Crystal record: Co3Pd4 (C2/m)

The starting structure is that of Pd (Fm-3m), with 3/7 of the Pd replaced by Co in one ordered arrangement.

Method
We optimised the atoms and lattice with plane-wave LDA in VASP, keeping the symmetry.

Computing times, on virtual CPUs of a shared server
Method | k-points | One run
LDA (VASP) | 15×15×7 | 3.9 min on 12 CPUs
One run is the wall time to compute the 7-atom cell from scratch, at fixed geometry with those k-points, plus any analysis of its bands, orbitals and charges, which differs between methods.

The density of states is a broadened average over interpolated bands, and can be 20% or more from the value at the Fermi level itself. The spins were started parallel, and another order may lie lower.

Structure
{"space_group": "C2/m (No. 12)", "abc_angstrom": [11.139, 2.639, 6.396], "angles": [90, 110.09, 90], "sites": [["Co", "4i", 0.0731, 0, 0.7387], ["Co", "2b", 0, 0.5, 0], ["Pd", "4i", 0.2108, 0, 0.1447], ["Pd", "4i", 0.372, 0, 0.5641]]}

Properties
Property | LDA
Formation energy (eV/atom) | 0.081
Spin moment per atom (μB) | 0.96
Volume per atom (Å³) | 12.61
Density of states at E_F (states/eV per atom) | 1.06

It has no band gap in LDA, and the states at the Fermi level are mainly Co d and Pd d. The machine-learned potential SevenNet-l3i5 has no result, as it relaxes the parent to another structure.

Stability
In LDA it is unstable against its elements.